Relaxed structures: Si3N4

Hydrostatic pressure was applied to Si3N4. The atoms and the lattice relaxed at each pressure.

Si3N4 (P63/m), at 3 GPa, relaxed in PBEsol (GPAW):
{"group": "P6_3/m", "cell": {"a": 7.616, "c": 2.908}, "sites": [["N", "2d", "1/3", "2/3", 0.75], ["N", "6h", 0.0286, 0.3298, 0.25], ["Si", "6h", 0.1729, 0.4064, 0.75]]}

Si3N4 (P63/m), at 6 GPa, relaxed in PBEsol (GPAW):
{"group": "P6_3/m", "cell": {"a": 7.585, "c": 2.898}, "sites": [["N", "2d", "1/3", "2/3", 0.75], ["N", "6h", 0.0279, 0.3296, 0.25], ["Si", "6h", 0.1722, 0.4065, 0.75]]}

Si3N4 (P63/m), at 9 GPa, relaxed in PBEsol (GPAW):
{"group": "P6_3/m", "cell": {"a": 7.556, "c": 2.888}, "sites": [["N", "2d", "1/3", "2/3", 0.75], ["N", "6h", 0.0271, 0.3294, 0.25], ["Si", "6h", 0.1714, 0.4065, 0.75]]}
